Computed properties of Ge3HfNb2O9 (P4mm)

Ge3HfNb2O9 was modelled from Pb3ZrTi2O9 (P4mm; itself made from PbTiO3 by substitution) by replacing Zr by Hf, then replacing Pb by Ge, then replacing Ti by Nb.

How was it computed?
rVV10: plane-wave DFT, gave the structure

Computing times, on virtual CPUs of a shared Intel Xeon (Granite Rapids) server
Method | k-points | One run
rVV10 | 8×8×2 | 2.5 min on 1 CPU
r2SCAN | 8×8×2 | 74 s on 1 CPU
HSE06 | 5×5×1 | 5.7 min on 1 CPU
One run is the wall time to compute the 15-atom cell from scratch, at fixed geometry with those k-points, plus any analysis of its bands, orbitals and charges, which differs between methods.

A machine-learned potential finds that this structure, once disturbed, distorts and gains at least 97 meV per atom. The density of states is a broadened average over interpolated bands, and can be 20% or more from the value at the Fermi level itself. The geometry comes from the rVV10 functional, which tends to make lattice constants too large, by up to about 3%.

What does the calculation predict?
Method | Formation energy (eV/atom) | Volume per atom (Å³) | Density of states within 0.4 eV of E_F (states/eV per atom)
rVV10 | −2.168 | 13.83 | 0.24

It has no band gap in rVV10, and the states at the Fermi level are mainly Nb d and Ge p.

Where are the atoms?
data_Ge3HfNb2O9
_symmetry_space_group_name_H-M 'P4mm'
_symmetry_Int_Tables_number 99
_cell_length_a 4.074
_cell_length_b 4.074
_cell_length_c 12.502
_cell_angle_alpha 90
_cell_angle_beta 90
_cell_angle_gamma 90
loop_
_atom_site_label
_atom_site_fract_x
_atom_site_fract_y
_atom_site_fract_z
O1 0 0.5 0.1496
O2 0.5 0.5 0.3453
O3 0 0.5 0.4936
O4 0.5 0.5 0.6684
O5 0 0.5 0.8186
O6 0.5 0.5 0.9967
Nb1 0.5 0.5 0.5206
Nb2 0.5 0.5 0.8514
Hf1 0.5 0.5 0.1907
Ge1 0 0 0.0611
Ge2 0 0 0.4031
Ge3 0 0 0.7293